CoCu2Al4 (R-3m)

The starting structure is that of Al (Fm-3m), with 2/7 of the Al replaced by Cu and 1/7 of the Al replaced by Co in one ordered arrangement.

We optimised the atoms and lattice with plane-wave PBEsol in our DFT code, keeping the symmetry. For comparison we relaxed it with the hybrid HSE06 (our DFT code), the machine-learned potential SevenNet-0 and r2SCAN (our DFT code).

Computing times, on virtual CPUs of a shared AMD EPYC server
Method | k-points | One run
PBEsol (our DFT code) | 15×15×15 | 98 s on 2 CPUs
r2SCAN (our DFT code) | 15×15×15 | 91 s on 2 CPUs
HISS (our DFT code) | 12×12×12 | 2.1 min on 16 CPUs
HSE06 (our DFT code) | 12×12×12 | 90 s on 16 CPUs
SevenNet-0 | n/a | under 1 s on 1 CPU
PBEsol+DMFT (w2dynamics) | 14×14×14 | not given
One run is the wall time to compute the 7-atom cell from scratch, at fixed geometry with those k-points, plus any analysis of its bands, orbitals and charges, which differs between methods. DMFT's k-points and times are for primitive cells, which can have fewer atoms, and one run covers its bands and all the iterations of its loop.

HSE06 tends to make a metal's bands too wide and its moments too large, so a GGA is often nearer to measurement. The density of states is a broadened average over interpolated bands, and can be 20% or more from the value at the Fermi level itself. Bulk CoCu2Al4 was computed with parallel spins. At its relaxed geometry under PBEsol, one antiparallel start ends within 15 meV per magnetic atom, so the true order is left open.

The crystal is trigonal (R-3m). Its primitive cell in POSCAR format:
CoCu2Al4
1.0
-2.7535 0 0
1.3767 -2.3846 0
1.3767 0.7949 14.1707
Al Co Cu
4 1 2
Direct
0.4206 0.2103 0.6308
0.5794 0.7897 0.3692
0.7209 0.3605 0.0814
0.2791 0.6395 0.9186
0 0.5 0.5
0.8516 0.9258 0.7774
0.1484 0.0742 0.2226

At 0 K, SevenNet-0 finds no imaginary vibration in a supercell of 28 atoms.

Property | Method and value
Formation energy (eV/atom) | PBEsol gives −0.146, SevenNet-0 gives −0.192, r2SCAN gives −0.128
Spin moment per atom (μB) | PBEsol gives 0.09, HSE06 gives 0.27, r2SCAN gives 0.14
Volume per atom (Å³) | PBEsol gives 13.29, SevenNet-0 gives 13.78, r2SCAN gives 13.34
Bulk modulus (GPa) | SevenNet-0 gives 120
Density of states at E_F (states/eV per atom) | PBEsol gives 0.46, HSE06 gives 0.25, r2SCAN gives 0.41

It has no band gap in PBEsol. It has none in HISS or HSE06 either. r2SCAN-L in the program VASP has no result, as it failed a test of convergence. Dynamical mean-field theory (PBEsol+DMFT in w2dynamics; U = 7.3 eV and J = 0.88 eV on Co d) describes the paramagnet at 600 K. Such results depend on U and J. The paramagnet is a Fermi liquid. It has a mass enhancement of 1.5 and no large unscreened d moment.